Tetragonal Cs2TiBrCl5 from first principles

This crystal was built from Cs2SnBrI5 (I4mm; itself made from Cs2SnI6 by substitution) by replacing Sn by Ti, then replacing I by Cl.

We optimised the atoms and lattice with plane-wave LDA in our DFT code, keeping the symmetry. We then ran the hybrid HSE06+D3(BJ)-ATM (our DFT code) on the result. For comparison we relaxed it with the machine-learned potential PET-MAD-S 1.6+D3(BJ).

Computing times, on virtual CPUs of a shared Intel Xeon (Granite Rapids) server
Method | k-points | One run
LDA (our DFT code) | 5×5×5 | 61 s on 1 CPU
HSE06+D3(BJ)-ATM (our DFT code) | 3×3×3 | 3.7 min on 1 CPU
PET-MAD-S 1.6+D3(BJ) | n/a | under 1 s on 1 CPU
One run is the wall time to compute the 9-atom cell from scratch, at fixed geometry with those k-points, plus any analysis of its bands, orbitals and charges, which differs between methods.

The formation energy's elemental references include the Br2 molecule.

The crystal is tetragonal (I4mm). Its primitive cell in extended XYZ format, in Å:
9
Lattice="-3.5399 3.5399 4.8975 3.5399 -3.5399 4.8975 3.5399 3.5399 -4.8975" pbc="T T T"
Br 0 0 7.335
Ti 0 0 0.036
Cl -1.898 1.898 4.908
Cl 1.898 -1.898 4.908
Cl 0 0 2.349
Cl 1.642 1.642 0.01
Cl 1.898 1.898 4.908
Cs 3.54 0 2.466
Cs 0 3.54 2.466

Band gap (eV): LDA gives 1.71, HSE06+D3(BJ)-ATM gives 3.06
Formation energy (eV/atom): LDA gives −2.053, PET-MAD-S 1.6+D3(BJ) gives −2.178
Volume per atom (Å³): LDA gives 27.28, PET-MAD-S 1.6+D3(BJ) gives 29.94
Bulk modulus (GPa): PET-MAD-S 1.6+D3(BJ) gives 15
Harmonic-mean hole mass (m_e): LDA gives 0.99

In LDA the gap is indirect; the valence edge is mainly Br p and Cl p; the conduction edge is mainly Ti d. Local-orbital optB88-vdW in the program CP2K disagrees on the harmonic-mean hole mass, giving 1.24 m_e.

At 0 K, PET-MAD-S 1.6+D3(BJ) finds no imaginary vibration in a supercell of 72 atoms.